Computed properties of CrBC (P-6m2)

CrBC was modelled from MoBC (P-6m2; itself made from MoB2 by substitution) by replacing Mo by Cr.

GPAW relaxed the cell in LDA, with GPAW's LDA PAW data sets, plane waves to 550 eV, Gaussian smearing of 0.1 eV. A copy was also relaxed with the machine-learned potential PET-OMat-S, r2SCAN (VASP) and PBEsol (VASP).

Computing times, on virtual CPUs of a shared server
Method | k-points | One run
LDA (GPAW) | 17×17×11 | 34 s on 2 CPUs
PBEsol (VASP) | 17×17×11 | not given
r2SCAN (VASP) | 17×17×11 | not given
PET-OMat-S | n/a | under 1 s on 1 CPU
One run is the wall time to compute the 3-atom cell from scratch, at fixed geometry with those k-points, plus any analysis of its bands, orbitals and charges, which differs between methods.

A machine-learned potential finds that this structure, once disturbed, distorts and gains at least 302 meV per atom. The density of states is a broadened average over interpolated bands, and can be 20% or more from the value at the Fermi level itself. The properties listed below are for a state with no moment on Cr. The formation energy's elemental references include diamond-cubic C. The Fermi velocity is from interpolated bands, which at times puts it 10 to 20% too low.

data_CrBC
_symmetry_space_group_name_H-M 'P-6m2'
_symmetry_Int_Tables_number 187
_cell_length_a 2.716
_cell_length_b 2.716
_cell_length_c 3.307
_cell_angle_alpha 90
_cell_angle_beta 90
_cell_angle_gamma 120
loop_
_atom_site_label
_atom_site_fract_x
_atom_site_fract_y
_atom_site_fract_z
B1 0.6667 0.3333 0.5
C1 0.3333 0.6667 0.5
Cr1 0 0 0

At 0 K, PET-OMat-S finds it unstable, with imaginary vibration at the zone centre (down to 190i cm⁻¹). In LDA it is unstable against its elements.

Property | Method and value
Formation energy (eV/atom) | LDA gives 0.169, PET-OMat-S gives 0.178, PBEsol gives 0.182
Volume per atom (Å³) | LDA gives 7.05, PET-OMat-S gives 7.83, r2SCAN gives 7.42, PBEsol gives 7.25
Density of states at E_F (states/eV per atom) | LDA gives 0.70, r2SCAN gives 0.64, PBEsol gives 0.72
Mean Fermi velocity (10⁵ m/s) | LDA gives 3.6, r2SCAN gives 3.6, PBEsol gives 3.5

It has no band gap in LDA, and the states at the Fermi level are mainly Cr d.